Computed properties of Zr2Fe2Sn (Cmmm)

Zr2Fe2Sn was built from Zr2Co2Sn (Cmmm) by replacing Co by Fe.

How was it computed?
Structure relaxed by PBEsol in a DFT program. Relaxed separately: the machine-learned potential MACE-MPA-0.

Computing times, on virtual CPUs of a shared AMD EPYC server
Method | k-points | One run
PBEsol | 11×11×12 | 2.2 min on 1 CPU
MACE-MPA-0 | n/a | under 1 s on 1 CPU
One run is the wall time to compute the 5-atom cell from scratch, at fixed geometry with those k-points, plus any analysis of its bands, orbitals and charges, which differs between methods.

The density of states is a broadened average over interpolated bands, and can be 20% or more from the value at the Fermi level itself. Bulk Zr2Fe2Sn was computed with parallel spins. At its relaxed geometry under PBEsol, one antiparallel start ends within 15 meV per magnetic atom, so the true order is left open.

Where are the atoms?
The crystal is orthorhombic (Cmmm). Its primitive cell in fractional coordinates:
a, b, c = 6.808, 6.808, 3.688 Å; α, β, γ = 90°, 90°, 149.62°
Fe 0.7018 0.2982 0.5
Fe 0.2982 0.7018 0.5
Zr 0.8613 0.1387 0
Zr 0.1387 0.8613 0
Sn 0.5 0.5 0.5

What does the calculation predict?
Property | Method and value
Formation energy (eV/atom) | PBEsol gives −0.350, MACE-MPA-0 gives −0.302
Spin moment per atom (μB) | PBEsol gives 0.32
Volume per atom (Å³) | PBEsol gives 17.30, MACE-MPA-0 gives 18.18
Bulk modulus (GPa) | PBEsol gives 130, MACE-MPA-0 gives 104
Density of states at E_F (states/eV per atom) | PBEsol gives 0.95
Shear modulus (GPa) | PBEsol gives 49, MACE-MPA-0 gives 38
Debye temperature from elasticity (K) | PBEsol gives 320, MACE-MPA-0 gives 286
Highest phonon at Γ (cm⁻¹) | PBEsol gives 294, MACE-MPA-0 gives 192

It has no band gap in PBEsol, and the states at the Fermi level are mainly Fe d and Zr d. r2SCAN in a DFT program has no result, as it relaxes the crystal to another structure. The hybrid HSE06 in a DFT program has no result, as it relaxes the crystal to another structure.

What is known of its stability?
At 0 K, PBEsol finds no imaginary vibration at the zone centre.